Relaxed structures: Au3TaTe4

In Au3TaTe4, every Te atom was replaced by S or Se. Each began in the structure of Au3TaTe4, and the atoms and the lattice relaxed within its symmetry.

Au3TaTe4 (P-43m), relaxed in LDA (GPAW):
{"group": "P-43m", "cell": {"a": 6.125}, "sites": [["Au", "3c", 0, 0.5, 0.5], ["Ta", "1b", 0.5, 0.5, 0.5], ["Te", "4e", 0.2454, 0.2454, 0.2454]]}

Au3TaTe4 (P-43m), relaxed in SCAN (GPAW):
{"group": "P-43m", "cell": {"a": 6.177}, "sites": [["Au", "3c", 0, 0.5, 0.5], ["Ta", "1b", 0.5, 0.5, 0.5], ["Te", "4e", 0.2481, 0.2481, 0.2481]]}

Au3TaS4 (P-43m), relaxed in r2SCAN (VASP):
{"group": "P-43m", "cell": {"a": 5.932}, "sites": [["Au", "3c", 0, 0.5, 0.5], ["S", "4e", 0.2708, 0.2708, 0.2708], ["Ta", "1b", 0.5, 0.5, 0.5]]}

Au3TaS4 (P-43m), relaxed in LDA (GPAW):
{"group": "P-43m", "cell": {"a": 5.82}, "sites": [["Au", "3c", 0, 0.5, 0.5], ["S", "4e", 0.2674, 0.2674, 0.2674], ["Ta", "1b", 0.5, 0.5, 0.5]]}

Au3TaSe4 (P-43m), relaxed in LDA (GPAW):
{"group": "P-43m", "cell": {"a": 5.956}, "sites": [["Au", "3c", 0, 0.5, 0.5], ["Se", "4e", 0.2586, 0.2586, 0.2586], ["Ta", "1b", 0.5, 0.5, 0.5]]}

Au3TaSe4 (P-43m), relaxed in SCAN (GPAW):
{"group": "P-43m", "cell": {"a": 6.006}, "sites": [["Au", "3c", 0, 0.5, 0.5], ["Se", "4e", 0.2603, 0.2603, 0.2603], ["Ta", "1b", 0.5, 0.5, 0.5]]}
